Computed properties of MgAl2SnAs4 (I-42m)

This crystal was built from MgGa2SnAs4 (I-42m) by replacing Ga by Al.

VASP relaxed the cell in HSE06, with PBE PAW potentials (Mg, Al, As, Sn_d), a 450 eV cutoff, Gaussian smearing of 0.02 eV, 25% exact exchange screened at 0.2 1/Å, and energies, forces and stresses corrected to twice the k-points along each axis by r2SCAN's change. That geometry also served for r2SCAN+D3(BJ) (GPAW). A copy was also relaxed with r2SCAN (VASP) and the machine-learned potential SevenNet-l3i5+D3(BJ).

Computing times, on virtual CPUs of a shared Intel Xeon server
Method | k-points | One run
HSE06 (VASP) | 2×2×2 | not given
r2SCAN (VASP) | 6×6×6 | not given
r2SCAN+D3(BJ) (GPAW) | 6×6×6 | 7.4 min on 2 CPUs
mTASK (VASP) | 6×6×6 | not given
SevenNet-l3i5+D3(BJ) | n/a | under 1 s on 1 CPU
One run is the wall time to compute the 8-atom cell from scratch, at fixed geometry with those k-points, plus any analysis of its bands, orbitals and charges, which differs between methods. Semilocal runs correct the energies, forces and stresses of HSE06 (VASP) for a coarse k-mesh, and a single run's time leaves them out.

The HSE06 k-mesh is coarse, which can put its gap about 0.1 eV off.

The crystal is tetragonal, I-42m (No. 121), with a = 5.848 Å, c = 11.703 Å. Its sites are Mg 2a (0, 0, 0); Al 4d (0, 1/2, 1/4); As 8i (0.251, 0.251, 0.3663); Sn 2b (0, 0, 1/2). Mg has 4 As at 2.58 Å; Al has 4 As at 2.48 Å; Sn has 4 As at 2.60 Å.

Property | HSE06 | r2SCAN | SevenNet-l3i5+D3(BJ) | r2SCAN+D3(BJ)
Band gap (eV) | 1.97 | 1.53 | n/a | 1.57
Formation energy (eV/atom) | −0.512 | −0.514 | −0.351 | n/a
Volume per atom (Å³) | 25.02 | 25.06 | 25.08 | n/a
Bulk modulus (GPa) | 65 | 65 | 62 | n/a
Harmonic-mean electron mass (m_e) | n/a | 0.349 | n/a | n/a
Harmonic-mean hole mass (m_e) | n/a | 0.25 | n/a | n/a

In HSE06 the gap is direct; the valence edge is mainly As p. PBEsol in the program GPAW disagrees on the harmonic-mean electron mass, giving 0.089 m_e.

At 0 K, PBEsol in the program GPAW finds no imaginary vibration at the zone centre.